Relaxed structures: WSeTe

One point defect at a time was put into WSeTe: Te vacancy (site 2 of 4); W vacancy (next to 2 Se and 4 Te); Cu interstitial. The perfect cell has 24 atoms. Its lattice was held, and the atoms relaxed.

WSeTe (Cm), relaxed in rVV10:
{"group": "Cm", "cell": {"a": 28.292, "b": 3.472, "c": 6.005, "beta": 101.99}, "sites": [["Se", "2a", 0.0687, 0, 0.7375], ["Se", "2a", 0.1876, 0.5, 0.3533], ["Se", "2a", 0.1893, 0, 0.8557], ["Se", "2a", 0.3112, 0, 0.6449], ["Te", "2a", 0.0609, 0.5, 0.229], ["Te", "2a", 0.3039, 0.5, 0.1386], ["Te", "2a", 0.438, 0.5, 0.2714], ["Te", "2a", 0.4407, 0, 0.7697], ["W", "2a", 0.1288, 0, 0.4679], ["W", "2a", 0.1288, 0.5, 0.9575], ["W", "2a", 0.3711, 0.5, 0.5444], ["W", "2a", 0.3713, 0, 0.0302]]}

A neutral Te vacancy (site 2 of 4) in WSeTe (Cm), 24-atom cell, relaxed in rVV10:
23
Lattice="-1.2434 -3.4722 5.875 1.2434 -3.4722 -5.875 12.929 1.7361 5.7407" pbc="T T T"
Se 2.674 -3.464 -3.552
W 3.861 -3.343 -1.217
Te 1.843 -5.208 -0.65
Se 8.88 -3.473 -0.208
Se 5.356 -1.736 0.1
W 10.306 -1.74 1.07
W 3.273 -1.736 1.602
W 3.25 -5.208 1.721
Se 1.43 -3.48 2.323
Te 8.054 -5.207 2.676
Te 8.06 -1.738 2.681
Se 4.641 -3.434 3.035
Se 4.641 -0.038 3.035
Te 11.699 -1.729 3.445
W 9.675 -3.474 4.086
W 9.663 0.002 4.09
W 2.617 -3.602 4.658
Se 7.645 -3.472 5.666
Se 3.981 -1.736 5.896
Te 11.136 -3.473 6.416
Te 11.148 0 6.409
W 9.063 -1.732 6.946
Te 10.458 -1.744 9.319

A neutral W vacancy (next to 2 Se and 4 Te) in WSeTe (Cm), 24-atom cell, relaxed in rVV10:
23
Lattice="-1.2434 -3.4722 5.875 1.2434 -3.4722 -5.875 12.929 1.7361 5.7407" pbc="T T T"
Se 2.768 -3.468 -3.595
W 3.983 -3.474 -1.321
Te 1.928 -5.215 -0.704
Te 1.923 -1.729 -0.71
Se 8.665 -3.435 -0.122
Se 5.347 -1.737 0.026
W 3.358 -5.208 1.675
W 3.343 -1.736 1.673
Se 1.527 -3.475 2.281
Te 8.147 -1.736 2.507
Te 8.108 -5.21 2.791
Se 4.791 -3.464 2.963
Se 4.786 -0.008 2.968
Te 11.675 -1.738 3.543
W 9.44 -3.245 4.337
W 9.442 -0.23 4.335
W 2.749 -3.47 4.551
Se 7.407 -3.5 5.742
Se 4.122 -1.734 5.901
Te 11.206 -3.43 6.513
Te 11.204 -0.043 6.515
W 8.919 -1.741 6.648
Te 10.03 -1.737 9.307

A neutral Cu interstitial in WSeTe (Cm), 24-atom cell, relaxed in rVV10:
25
Lattice="-1.2434 -3.4722 5.875 1.2434 -3.4722 -5.875 12.929 1.7361 5.7407" pbc="T T T"
Se 2.535 -3.478 -3.595
Se 5.751 -3.378 -2.854
W 3.706 -3.617 -1.275
Te 1.547 -5.203 -0.707
Te 1.73 -1.735 -0.703
Se 8.704 -3.482 -0.219
Se 5.082 -1.734 -0.102
W 10.268 -1.802 0.942
W 3.103 -5.205 1.567
W 3.113 -1.736 1.691
Cu 5.812 -1.741 2.178
Se 1.291 -3.464 2.282
Te 7.984 -5.214 2.674
Te 8.191 -1.722 2.716
Se 4.509 -3.567 3.024
Te 11.541 -1.724 3.422
W 9.6 -3.55 4.144
W 9.581 0.08 4.223
W 2.461 -3.322 4.599
Se 7.554 -3.471 5.676
Se 3.971 -1.734 5.947
Te 11.077 -3.464 6.443
Te 11.166 -0.014 6.456
W 8.99 -1.681 6.907
Te 10.391 -1.75 9.301
